Relaxed structures: CrAu2

One point defect at a time was put into CrAu2: Au-on-Cr antisite; Au vacancy. The perfect cell has 24 atoms. Its lattice was held, and the atoms relaxed.

CrAu2 (I4/mmm), spin-polarized, relaxed in r2SCAN (VASP):
{"group": "I4/mmm", "cell": {"a": 3.46, "c": 8.518}, "sites": [["Au", "4e", 0, 0, 0.3363], ["Cr", "2a", 0, 0, 0]]}

A neutral Au-on-Cr antisite in CrAu2 (I4/mmm), 24-atom cell, spin-polarized, relaxed in r2SCAN (VASP):
{"group": "I4/mmm", "cell": {"a": 6.92, "c": 17.036}, "sites": [["Au", "2a", 0, 0, 0], ["Au", "4e", 0, 0, 0.1695], ["Au", "4e", 0, 0, 0.3319], ["Au", "8g", 0, 0.5, 0.1682], ["Au", "16m", 0.2463, 0.2463, 0.4176], ["Cr", "2b", 0, 0, 0.5], ["Cr", "4c", 0, 0.5, 0], ["Cr", "8f", 0.25, 0.25, 0.25]]}

A neutral Au-on-Cr antisite in CrAu2 (I4/mmm), 24-atom cell, spin-polarized, relaxed in PBEsol (VASP):
{"group": "I4/mmm", "cell": {"a": 6.793, "c": 16.843}, "sites": [["Au", "2a", 0, 0, 0], ["Au", "4e", 0, 0, 0.1694], ["Au", "4e", 0, 0, 0.3315], ["Au", "8g", 0, 0.5, 0.1681], ["Au", "16m", 0.2456, 0.2456, 0.4174], ["Cr", "2b", 0, 0, 0.5], ["Cr", "4c", 0, 0.5, 0], ["Cr", "8f", 0.25, 0.25, 0.25]]}

A neutral Au vacancy in CrAu2 (I4/mmm), 24-atom cell, spin-polarized, relaxed in r2SCAN (VASP):
{"group": "I4mm", "cell": {"a": 6.92, "c": 17.036}, "sites": [["Au", "2a", 0, 0, 0.1749], ["Au", "2a", 0, 0, 0.6682], ["Au", "2a", 0, 0, 0.8314], ["Au", "4b", 0, 0.5, 0.1683], ["Au", "4b", 0, 0.5, 0.3322], ["Au", "8c", 0.2389, 0.2389, 0.4163], ["Au", "8c", 0.2462, 0.2462, 0.0813], ["Cr", "2a", 0, 0, 0.5031], ["Cr", "2a", 0, 0, 0.9954], ["Cr", "4b", 0, 0.5, 0.4989], ["Cr", "8c", 0.2467, 0.2467, 0.2515]]}

A neutral Au vacancy in CrAu2 (I4/mmm), 24-atom cell, spin-polarized, relaxed in PBEsol (VASP):
{"group": "I4mm", "cell": {"a": 6.793, "c": 16.843}, "sites": [["Au", "2a", 0, 0, 0.1756], ["Au", "2a", 0, 0, 0.6685], ["Au", "2a", 0, 0, 0.8326], ["Au", "4b", 0, 0.5, 0.1681], ["Au", "4b", 0, 0.5, 0.3321], ["Au", "8c", 0.2366, 0.2366, 0.4157], ["Au", "8c", 0.2457, 0.2457, 0.0813], ["Cr", "2a", 0, 0, 0.5041], ["Cr", "2a", 0, 0, 0.9952], ["Cr", "4b", 0, 0.5, 0.4986], ["Cr", "8c", 0.2468, 0.2468, 0.2516]]}
